Crystal record: VCrP8 (C2)

The starting structure is that of CrP4 (C2/c), with half of the Cr replaced by V in one ordered arrangement.

We optimised the atoms and lattice with plane-wave PBEsol in GPAW, keeping the symmetry. For comparison we relaxed it with the machine-learned potential PET-OMat-S.

Computing times, on virtual CPUs of a shared server
Method | k-points | One run
PBEsol (GPAW) | 7×7×6 | 2.6 min on 8 CPUs
TPSS (VASP) | 7×7×6 | not given
PET-OMat-S | n/a | under 1 s on 1 CPU
One run is the wall time to compute the 10-atom cell from scratch, at fixed geometry with those k-points, plus any analysis of its bands, orbitals and charges, which differs between methods.

The density of states is a broadened average over interpolated bands, and can be 20% or more from the value at the Fermi level itself. The properties listed below are for a state with no moment on Cr. The formation energy's elemental references include orthorhombic P.

Method | Formation energy (eV/atom) | Volume per atom (Å³) | Bulk modulus (GPa) | Density of states at E_F (states/eV per atom)
PBEsol | −0.410 | 14.97 | n/a | 0.30
PET-OMat-S | −0.324 | 15.37 | 111 | n/a

It has no band gap in PBEsol, and the states at the Fermi level are mainly Cr d and V d.

At 0 K, PET-OMat-S finds no imaginary vibration in a supercell of 80 atoms.

The crystal is monoclinic (C2). Its primitive cell in fractional coordinates:
a, b, c = 5.982, 5.982, 5.704 Å; α, β, γ = 98.63°, 98.63°, 128.61°
P 0.4888 0.0548 0.9414
P 0.9452 0.5112 0.0586
P 0.1822 0.3628 0.9265
P 0.6372 0.8178 0.0735
P 0.8176 0.635 0.5781
P 0.365 0.1824 0.4219
P 0.0548 0.4932 0.4405
P 0.5068 0.9452 0.5595
V 0.9414 0.0586 0.5
Cr 0.061 0.939 0